Relaxed structures: LaScO3

Films of LaScO3 with (100) faces were cut to different thicknesses. Each has the bulk's composition, and bare surfaces. The in-plane lattice was held at the bulk's, and all atoms relaxed.

The (100) surface of LaScO3 (Pnma), 5.8 Å film, relaxed in PBEsol:
20
Lattice="8.0391 0 0 0 5.639 0 0 0 18.2335" pbc="T T F"
O 0.132 1.007 6.778
O 3.888 1.007 6.778
La 6.029 0.194 7.309
O 2.01 3.383 7.557
La 2.01 0.051 7.826
Sc 0.096 2.691 7.849
Sc 3.924 2.691 7.849
O 6.029 2.4 7.93
O 4.444 4.566 8.682
O 7.614 4.566 8.682
O 0.425 1.746 9.551
O 3.595 1.746 9.551
O 2.01 5.219 10.303
La 6.029 2.871 10.407
Sc 4.115 5.51 10.385
Sc 7.943 5.51 10.385
O 6.029 0.564 10.677
La 2.01 3.014 10.925
O 4.152 3.827 11.455
O 7.907 3.827 11.455

The (100) surface of LaScO3 (Pnma), 8.6 Å film, relaxed in PBEsol:
30
Lattice="8.0391 0 0 0 5.639 0 0 0 21.1155" pbc="T T F"
O 0.126 0.875 6.82
O 3.894 0.875 6.82
O 2.01 3.341 7.406
La 6.029 0.109 7.534
Sc 0.111 2.653 7.722
Sc 3.909 2.653 7.722
O 6.029 2.448 7.786
La 2.01 5.606 7.884
O 4.394 4.449 8.83
O 7.665 4.449 8.83
O 0.422 1.698 9.435
O 3.598 1.698 9.435
La 6.029 2.924 10.211
O 2.01 5.091 10.503
Sc 0 0 10.558
Sc 4.02 0 10.558
O 6.029 0.548 10.613
La 2.01 2.715 10.905
O 4.441 3.941 11.68
O 7.617 3.941 11.68
O 0.375 1.19 12.286
O 3.645 1.19 12.286
La 6.029 0.033 13.231
O 2.01 3.192 13.33
Sc 4.13 2.986 13.394
Sc 7.928 2.986 13.394
La 2.01 5.531 13.582
O 6.029 2.298 13.709
O 4.145 4.764 14.296
O 7.913 4.764 14.296

The (100) surface of LaScO3 (Pnma), 11.5 Å film, relaxed in PBEsol:
40
Lattice="8.0391 0 0 0 5.639 0 0 0 23.9975" pbc="T T F"
O 0.119 0.92 6.816
O 3.9 0.92 6.816
O 2.01 3.37 7.406
La 6.029 0.145 7.512
Sc 0.105 2.689 7.742
Sc 3.914 2.689 7.742
La 2.01 0.003 7.844
O 6.029 2.465 7.814
O 4.417 4.484 8.823
O 7.641 4.484 8.823
O 0.421 1.751 9.457
O 3.599 1.751 9.457
La 6.029 2.961 10.255
O 2.01 5.099 10.348
Sc 0.023 0.005 10.525
Sc 3.997 0.005 10.525
O 6.029 0.572 10.629
La 2.01 2.796 10.907
O 4.433 4.001 11.73
O 7.626 4.001 11.73
O 0.413 1.182 12.268
O 3.606 1.182 12.268
La 6.029 5.616 13.091
O 2.01 3.391 13.368
Sc 4.043 2.825 13.473
Sc 8.016 2.825 13.473
O 6.029 2.279 13.649
La 2.01 0.141 13.743
O 4.44 4.571 14.54
O 7.618 4.571 14.54
O 0.398 1.665 15.175
O 3.622 1.665 15.175
La 6.029 2.823 16.153
O 2.01 5.285 16.183
Sc 4.125 5.508 16.256
Sc 7.934 5.508 16.256
La 2.01 2.964 16.486
O 6.029 0.55 16.591
O 4.139 3.739 17.182
O 7.92 3.739 17.182
